Computed properties of SrYInSnO6 (R3)

SrYInSnO6 was modelled from SrIn2SnO6 (R3) by replacing 50% of the In by Al in an ordered pattern, then replacing Al by Y.

We optimised the atoms and lattice with plane-wave r2SCAN in our DFT code, keeping the symmetry. We then ran G0W0@r2SCAN (VASP) on the result. For comparison we relaxed it with PBEsol (our DFT code).

Computing times, on virtual CPUs of a shared AMD EPYC server
Method | k-points | One run
r2SCAN (our DFT code) | 6×6×6 | 72 s on 1 CPU
PBEsol (our DFT code) | 6×6×6 | 40 s on 1 CPU
r2SCAN+D3(BJ)-ATM (our DFT code) | 6×6×6 | 40 s on 1 CPU
DD-PBE0 (our DFT code) | 3×3×3 | 40 s on 1 CPU
HSE06 (VASP) | 3×3×3 | not given
G0W0@r2SCAN (VASP) | 3×3×3 | not given
evGW0@r2SCAN (VASP) | 3×3×3 | not given
One run is the wall time to compute the 10-atom cell from scratch, at fixed geometry with those k-points, plus any analysis of its bands, orbitals and charges, which differs between methods. One run of DD-PBE0 (our DFT code) leaves out the run for its permittivity. Semilocal runs correct the energies, forces and stresses of HSE06 (VASP) for a coarse k-mesh, and a single run's time leaves them out.

The G0W0@r2SCAN gap is rough, as its basis and k-mesh aren't fully converged.

The crystal is trigonal (R3). Its primitive cell in POSCAR format:
SrYInSnO6
1.0
2.856 1.6489 4.999
-2.856 1.6489 4.999
0 -3.2978 4.999
O Sr Y In Sn
6 1 1 1 1
Direct
0.2079 0.5452 0.8638
0.5452 0.8638 0.2079
0.8638 0.2079 0.5452
0.4236 0.0909 0.6266
0.0909 0.6266 0.4236
0.6266 0.4236 0.0909
0.0001 0.0001 0.0001
0.7771 0.7771 0.7771
0.2712 0.2712 0.2712
0.4771 0.4771 0.4771

At 0 K, r2SCAN finds no imaginary vibration at the zone centre.

Property | Method and value
Band gap (eV) | r2SCAN gives 2.95, G0W0@r2SCAN gives 4.18, PBEsol gives 2.29
Formation energy (eV/atom) | r2SCAN gives −2.572, PBEsol gives −2.396
Volume per atom (Å³) | r2SCAN gives 14.12, PBEsol gives 14.03
Mean static permittivity | r2SCAN gives 12.7, PBEsol gives 13.6
Bulk modulus (GPa) | PBEsol gives 137
Harmonic-mean electron mass (m_e) | r2SCAN gives 0.347, PBEsol gives 0.323

In r2SCAN the gap is indirect; the valence edge is mainly O p. The self-consistent evGW0@r2SCAN in the program VASP gives a band gap of 4.33 eV.